Relaxed structures: Cs2OsO2F4

In Cs2OsO2F4, every F atom was replaced by Cl or Br. Each began in the structure of Cs2OsO2F4, and the atoms and the lattice relaxed within its symmetry.

Cs2OsO2F4 (C2/m), relaxed in BEEF-vdW (VASP):
{"group": "C2/m", "cell": {"a": 10.995, "b": 6.59, "c": 5.208, "beta": 90.87}, "sites": [["Cs", "4i", 0.1641, 0.5, 0.3001], ["F", "8j", 0.081, 0.2251, 0.7982], ["O", "4i", 0.1249, 0, 0.215], ["Os", "2a", 0, 0, 0]]}

Cs2OsO2F4 (C2/m), relaxed in WC (GPAW):
{"group": "C2/m", "cell": {"a": 10.495, "b": 6.276, "c": 4.955, "beta": 90.78}, "sites": [["Cs", "4i", 0.1648, 0.5, 0.2981], ["F", "8j", 0.0806, 0.2322, 0.7927], ["O", "4i", 0.1301, 0, 0.2188], ["Os", "2a", 0, 0, 0]]}

Cs2OsO2F4 (C2/m), relaxed in r2SCANh (our DFT code):
{"group": "C2/m", "cell": {"a": 10.661, "b": 6.354, "c": 4.984, "beta": 90.5}, "sites": [["Cs", "4i", 0.1645, 0.5, 0.3001], ["F", "8j", 0.0791, 0.2284, 0.792], ["O", "4i", 0.1282, 0, 0.2143], ["Os", "2a", 0, 0, 0]]}

Cs2OsO2Cl4 (C2/m), relaxed in PBEsol (our DFT code):
{"group": "C2/m", "cell": {"a": 11.639, "b": 7.143, "c": 5.817, "beta": 100.72}, "sites": [["Cl", "8j", 0.0917, 0.2387, 0.8103], ["Cs", "4i", 0.1677, 0.5, 0.3219], ["O", "4i", 0.1192, 0, 0.2305], ["Os", "2a", 0, 0, 0]]}

Cs2OsO2Cl4 (C2/m), relaxed in BEEF-vdW (VASP):
{"group": "C2/m", "cell": {"a": 12.07, "b": 7.44, "c": 6.042, "beta": 100.59}, "sites": [["Cl", "8j", 0.0898, 0.2339, 0.8119], ["Cs", "4i", 0.1697, 0.5, 0.322], ["O", "4i", 0.1166, 0, 0.2226], ["Os", "2a", 0, 0, 0]]}

Cs2OsO2Cl4 (C2/m), relaxed in r2SCAN+D3(BJ)-ATM (our DFT code):
{"group": "C2/m", "cell": {"a": 11.726, "b": 7.143, "c": 5.819, "beta": 100.79}, "sites": [["Cl", "8j", 0.0924, 0.239, 0.8097], ["Cs", "4i", 0.168, 0.5, 0.3297], ["O", "4i", 0.1177, 0, 0.2306], ["Os", "2a", 0, 0, 0]]}

Cs2OsO2Cl4 (C2/m), relaxed in r2SCANh (our DFT code):
{"group": "C2/m", "cell": {"a": 11.795, "b": 7.199, "c": 5.868, "beta": 100.89}, "sites": [["Cl", "8j", 0.0913, 0.2372, 0.8115], ["Cs", "4i", 0.1685, 0.5, 0.3281], ["O", "4i", 0.1167, 0, 0.2274], ["Os", "2a", 0, 0, 0]]}

Cs2OsO2Cl4 (C2/m), relaxed in HSE06 (our DFT code):
{"group": "C2/m", "cell": {"a": 11.89, "b": 7.352, "c": 6.001, "beta": 101.49}, "sites": [["Cl", "8j", 0.0888, 0.233, 0.8154], ["Cs", "4i", 0.1704, 0.5, 0.319], ["O", "4i", 0.1168, 0, 0.2218], ["Os", "2a", 0, 0, 0]]}

Cs2OsO2Br4 (C2/m), relaxed in PBEsol (our DFT code):
{"group": "C2/m", "cell": {"a": 12.483, "b": 7.555, "c": 7.515, "beta": 126.23}, "sites": [["Br", "8j", 0.0278, 0.2379, 0.2645], ["Cs", "4i", 0.2499, 0.5, 0.2054], ["O", "4i", 0.1701, 0, 0.1274], ["Os", "2a", 0, 0, 0]]}

Cs2OsO2Br4 (C2/m), relaxed in BEEF-vdW (VASP):
{"group": "C2/m", "cell": {"a": 13.042, "b": 7.815, "c": 7.818, "beta": 126.69}, "sites": [["Br", "8j", 0.0256, 0.2356, 0.2597], ["Cs", "4i", 0.2497, 0.5, 0.2089], ["O", "4i", 0.1659, 0, 0.1301], ["Os", "2a", 0, 0, 0]]}

Cs2OsO2Br4 (C2/m), relaxed in WC (GPAW):
{"group": "C2/m", "cell": {"a": 12.497, "b": 7.626, "c": 7.549, "beta": 126.07}, "sites": [["Br", "8j", 0.0267, 0.2366, 0.2628], ["Cs", "4i", 0.2499, 0.5, 0.2074], ["O", "4i", 0.1687, 0, 0.1263], ["Os", "2a", 0, 0, 0]]}

Cs2OsO2Br4 (C2/m), relaxed in r2SCAN+D3(BJ)-ATM (our DFT code):
{"group": "C2/m", "cell": {"a": 12.628, "b": 7.514, "c": 7.545, "beta": 126.68}, "sites": [["Br", "8j", 0.0294, 0.2403, 0.7914], ["Cs", "4i", 0.2498, 0, 0.7019], ["O", "4i", 0.1686, 0, 0.209], ["Os", "2a", 0, 0, 0]]}

Cs2OsO2Br4 (C2/m), relaxed in r2SCANh (our DFT code):
{"group": "C2/m", "cell": {"a": 12.698, "b": 7.628, "c": 7.614, "beta": 126.28}, "sites": [["Br", "8j", 0.0286, 0.2365, 0.2632], ["Cs", "4i", 0.2497, 0, 0.7957], ["O", "4i", 0.1659, 0, 0.1238], ["Os", "2a", 0, 0, 0]]}

Cs2OsO2Br4 (C2/m), relaxed in HSE06 (our DFT code):
{"group": "C2/m", "cell": {"a": 12.767, "b": 7.817, "c": 7.707, "beta": 125.75}, "sites": [["Br", "8j", 0.0273, 0.2309, 0.2579], ["Cs", "4i", 0.2498, 0.5, 0.2076], ["O", "4i", 0.1635, 0, 0.1195], ["Os", "2a", 0, 0, 0]]}
